LiMgCo12P8 (P-6m2)

LiMgCo12P8 was built from MgCo6P4 (P-6m2) by replacing 50% of the Mg by Li in an ordered pattern.

How was it computed?
PBE: plane-wave DFT (VASP), gave the structure
PET-OMat-S: machine-learned potential, relaxed for itself
r2SCAN: meta-GGA DFT (VASP), relaxed for itself

Computing times, on virtual CPUs of a shared server
Method | k-points | One run
PBE (VASP) | 5×5×5 | 2.7 min on 2 CPUs
r2SCAN (VASP) | 5×5×5 | 2.7 min on 8 CPUs
PET-OMat-S | n/a | under 1 s on 1 CPU
One run is the wall time to compute the 22-atom cell from scratch, at fixed geometry with those k-points, plus any analysis of its bands, orbitals and charges, which differs between methods.

The density of states is a broadened average over interpolated bands, and can be 20% or more from the value at the Fermi level itself. The properties listed below are for a state with no moment on Co. The formation energy's elemental references include orthorhombic P.

What does the calculation predict?
Method | Formation energy (eV/atom) | Volume per atom (Å³) | Bulk modulus (GPa) | Density of states within 0.4 eV of E_F (states/eV per atom)
PBE | −0.656 | 11.29 | n/a | 0.59
PET-OMat-S | −0.656 | 11.28 | 194 | n/a
r2SCAN | n/a | 11.02 | n/a | 0.53

It has no band gap in PBE, and the states at the Fermi level are mainly Co d.

What is known of its stability?
At 0 K, PET-OMat-S finds no imaginary vibration at the zone centre.

Where are the atoms?
Hexagonal, P-6m2 (No. 187), with a = 6.549 Å, c = 6.689 Å
Li 1e (2/3, 1/3, 0)
Mg 1f (2/3, 1/3, 1/2)
P 6n (0.0371, 0.5185, 0.248), 1a (0, 0, 0), 1b (0, 0, 1/2)
Co 6n (0.2673, 0.1336, 0.252), 3j (0.2014, 0.4028, 0), 3k (0.2031, 0.4061, 1/2)